Relaxed structures: TiCu2Al3

One point defect at a time was put into TiCu2Al3: Ti-on-Al antisite (site 1 of 3); Cu vacancy (9-fold site); Cu vacancy (11-fold site). The perfect cell has 24 atoms. Its lattice was held, and the atoms relaxed.

TiCu2Al3 (Pm), relaxed in r2SCAN:
{"group": "Pm", "cell": {"a": 4.229, "b": 2.99, "c": 6.898, "beta": 102.93}, "sites": [["Al", "1a", 0.3502, 0, 0.7084], ["Al", "1a", 0.9468, 0, 0.989], ["Al", "1b", 0.2222, 0.5, 0.3467], ["Cu", "1a", 0.7069, 0, 0.3032], ["Cu", "1b", 0.4481, 0.5, 0.0127], ["Ti", "1b", 0.8257, 0.5, 0.6401]]}

TiCu2Al3 (Pm), relaxed in PBEsol:
{"group": "Pm", "cell": {"a": 4.208, "b": 2.991, "c": 6.877, "beta": 102.72}, "sites": [["Al", "1a", 0.3504, 0, 0.7087], ["Al", "1a", 0.9441, 0, 0.9875], ["Al", "1b", 0.2241, 0.5, 0.347], ["Cu", "1a", 0.7091, 0, 0.3036], ["Cu", "1b", 0.4464, 0.5, 0.0142], ["Ti", "1b", 0.8259, 0.5, 0.6389]]}

A neutral Ti-on-Al antisite (site 1 of 3) in TiCu2Al3 (Pm), 24-atom cell, relaxed in r2SCAN:
24
Lattice="3.4756 0 -6.351 -4.1979 -5.9795 -0.5091 -4.1979 5.9795 -0.5091" pbc="T T T"
Al -0.935 -3.026 -6.785
Al -0.952 0 -6.802
Al -0.935 3.026 -6.785
Ti 3.314 0 -6.353
Al -3.234 0 -5.266
Al -3.243 -3.006 -5.155
Al -3.243 3.006 -5.155
Al 0.981 0 -4.755
Ti -1.181 -4.499 -4.474
Ti -1.209 -1.472 -4.465
Ti -1.209 1.472 -4.465
Ti -1.181 4.499 -4.474
Al -3.483 -4.508 -2.787
Al -3.549 -1.471 -2.785
Al -3.549 1.471 -2.785
Al -3.483 4.508 -2.787
Cu -5.693 0 -2.684
Cu -1.442 -2.922 -2.225
Cu -1.507 0 -2.249
Cu -1.442 2.922 -2.225
Cu -6.483 -1.571 -0.867
Cu -6.483 1.571 -0.867
Cu -2.354 -1.505 -0.365
Cu -2.354 1.505 -0.365

A neutral Ti-on-Al antisite (site 1 of 3) in TiCu2Al3 (Pm), 24-atom cell, relaxed in PBEsol:
24
Lattice="3.4717 0 -6.3409 -4.1781 -5.9811 -0.5 -4.1781 5.9811 -0.5" pbc="T T T"
Al -0.927 -3.032 -6.756
Al -0.941 0 -6.776
Al -0.927 3.032 -6.756
Ti 3.308 0 -6.337
Al -3.21 0 -5.248
Al -3.219 -3.006 -5.134
Al -3.219 3.006 -5.134
Al 0.988 0 -4.751
Ti -1.168 -4.505 -4.456
Ti -1.168 4.505 -4.456
Ti -1.193 -1.472 -4.445
Ti -1.193 1.472 -4.445
Al -3.46 -4.515 -2.768
Al -3.523 -1.474 -2.772
Al -3.523 1.474 -2.772
Al -3.46 4.515 -2.768
Cu -5.653 0 -2.668
Cu -1.426 -2.927 -2.222
Cu -1.49 0 -2.242
Cu -1.426 2.927 -2.222
Cu -6.456 -1.572 -0.86
Cu -6.456 1.572 -0.86
Cu -2.346 -1.507 -0.372
Cu -2.346 1.507 -0.372

A neutral Cu vacancy (9-fold site) in TiCu2Al3 (Pm), 24-atom cell, relaxed in r2SCAN:
23
Lattice="3.4756 0 -6.351 -4.1979 -5.9795 -0.5091 -4.1979 5.9795 -0.5091" pbc="T T T"
Al -0.952 -2.958 -6.81
Al -0.952 -0.031 -6.81
Al -0.891 3.029 -6.807
Al 3.307 -0.04 -6.297
Al -3.234 -2.924 -5.254
Al -3.234 -0.065 -5.254
Al -3.234 2.971 -5.206
Al 0.964 0.019 -4.697
Ti -1.191 -4.481 -4.491
Ti -1.191 1.492 -4.491
Ti -1.161 -1.495 -4.438
Ti -1.244 4.485 -4.425
Al -3.521 -4.487 -2.771
Al -3.536 -1.495 -2.758
Al -3.521 1.497 -2.771
Al -3.526 4.485 -2.783
Cu -5.67 -0.009 -2.709
Cu -1.461 -2.996 -2.232
Cu -1.461 0.006 -2.232
Cu -1.473 2.999 -2.2
Cu -6.512 1.518 -0.871
Cu -2.31 -1.495 -0.369
Cu -2.315 1.472 -0.362

A neutral Cu vacancy (9-fold site) in TiCu2Al3 (Pm), 24-atom cell, relaxed in PBEsol:
23
Lattice="3.4717 0 -6.3409 -4.1781 -5.9811 -0.5 -4.1781 5.9811 -0.5" pbc="T T T"
Al -0.951 -2.956 -6.783
Al -0.951 -0.035 -6.783
Al -0.882 3.032 -6.781
Al 3.297 -0.041 -6.281
Al -3.211 -2.925 -5.238
Al -3.211 -0.065 -5.238
Al -3.21 2.972 -5.188
Al 0.968 0.019 -4.688
Ti -1.177 -4.483 -4.469
Ti -1.177 1.492 -4.469
Ti -1.147 -1.495 -4.417
Ti -1.229 4.486 -4.403
Al -3.492 -4.486 -2.761
Al -3.492 1.495 -2.761
Al -3.493 4.486 -2.764
Al -3.507 -1.495 -2.748
Cu -5.632 -0.009 -2.694
Cu -1.439 -2.995 -2.226
Cu -1.439 0.004 -2.226
Cu -1.454 3 -2.194
Cu -6.492 1.521 -0.868
Cu -2.308 -1.495 -0.375
Cu -2.314 1.47 -0.368

A neutral Cu vacancy (11-fold site) in TiCu2Al3 (Pm), 24-atom cell, relaxed in r2SCAN:
23
Lattice="3.4756 0 -6.351 -4.1979 -5.9795 -0.5091 -4.1979 5.9795 -0.5091" pbc="T T T"
Al -0.928 -2.992 -6.828
Al -0.922 0 -6.814
Al -0.928 2.992 -6.828
Al 3.267 0 -6.267
Al -3.238 -2.979 -5.244
Al -3.265 0 -5.2
Al -3.238 2.979 -5.244
Al 0.964 0 -4.605
Ti -1.2 -1.494 -4.505
Ti -1.2 1.494 -4.505
Ti -1.211 -4.452 -4.396
Ti -1.211 4.452 -4.396
Al -3.538 -4.452 -2.759
Al -3.521 -1.482 -2.772
Al -3.521 1.482 -2.772
Al -3.538 4.452 -2.759
Cu -1.466 -2.958 -2.228
Cu -1.442 0 -2.229
Cu -1.466 2.958 -2.228
Cu -6.486 -1.443 -0.955
Cu -6.486 1.443 -0.955
Cu -2.314 -1.451 -0.342
Cu -2.314 1.451 -0.342

A neutral Cu vacancy (11-fold site) in TiCu2Al3 (Pm), 24-atom cell, relaxed in PBEsol:
23
Lattice="3.4717 0 -6.3409 -4.1781 -5.9811 -0.5 -4.1781 5.9811 -0.5" pbc="T T T"
Al -0.921 -3 -6.799
Al -0.918 0 -6.781
Al -0.921 3 -6.799
Al 3.257 0 -6.252
Al -3.215 -2.98 -5.22
Al -3.239 0 -5.181
Al -3.215 2.98 -5.22
Al 0.968 0 -4.606
Ti -1.184 -1.497 -4.482
Ti -1.184 1.497 -4.482
Ti -1.197 -4.458 -4.379
Ti -1.197 4.458 -4.379
Al -3.504 -1.48 -2.759
Al -3.504 1.48 -2.759
Al -3.495 -4.467 -2.746
Al -3.495 4.467 -2.746
Cu -1.445 -2.949 -2.223
Cu -1.426 0 -2.225
Cu -1.445 2.949 -2.223
Cu -6.455 -1.444 -0.951
Cu -6.455 1.444 -0.951
Cu -2.316 -1.453 -0.35
Cu -2.316 1.453 -0.35
